Relaxed structures: Ca2N

Superlattices of Ca2N and Sr2N were built with (11-20) interfaces. Each has n planes of Ca and then n of Sr, and n was varied. Each stands free: its atoms and lattice relaxed, so the two kinds of layer share one in-plane lattice. The two pure crystals are given unstrained, in the same structure.

SrCaN (P2/m), 1 + 1 superlattice, relaxed in r2SCAN (VASP):
{"group": "P2/m", "cell": {"a": 6.429, "b": 3.72, "c": 6.964, "beta": 103.61}, "sites": [["Ca", "2n", 0.2146, 0.5, 0.1727], ["N", "1a", 0, 0, 0], ["N", "1e", 0.5, 0.5, 0], ["Sr", "2m", 0.2831, 0, 0.786]]}

SrCaN (P2/m), 1 + 1 superlattice, relaxed in PBEsol (VASP):
{"group": "P2/m", "cell": {"a": 6.36, "b": 3.68, "c": 6.874, "beta": 104.54}, "sites": [["Ca", "2n", 0.2182, 0.5, 0.1756], ["N", "1a", 0, 0, 0], ["N", "1e", 0.5, 0.5, 0], ["Sr", "2m", 0.2788, 0, 0.7833]]}

SrCaN (P2/m), 1 + 1 superlattice, relaxed in optB88-vdW (CP2K):
{"group": "P2/m", "cell": {"a": 6.403, "b": 3.709, "c": 6.85, "beta": 104.09}, "sites": [["Ca", "2n", 0.2169, 0.5, 0.1768], ["N", "1a", 0, 0, 0], ["N", "1e", 0.5, 0.5, 0], ["Sr", "2m", 0.2806, 0, 0.7803]]}

SrCaN (P2/c), 2 + 2 superlattice, relaxed in PBEsol (VASP):
{"group": "P2/c", "cell": {"a": 6.977, "b": 7.377, "c": 6.361, "beta": 107.46}, "sites": [["Ca", "4g", 0.1829, 0.1231, 0.4783], ["N", "2e", 0, 0.1158, 0.75], ["N", "2e", 0, 0.3654, 0.25], ["Sr", "4g", 0.2089, 0.372, 0.9831]]}

SrCaN (P2/c), 2 + 2 superlattice, relaxed in optB88-vdW (CP2K):
{"group": "P2/c", "cell": {"a": 6.977, "b": 7.431, "c": 6.409, "beta": 107.7}, "sites": [["Ca", "4g", 0.1848, 0.1233, 0.4796], ["N", "2e", 0, 0.1156, 0.75], ["N", "2e", 0, 0.3652, 0.25], ["Sr", "4g", 0.2113, 0.3718, 0.9843]]}
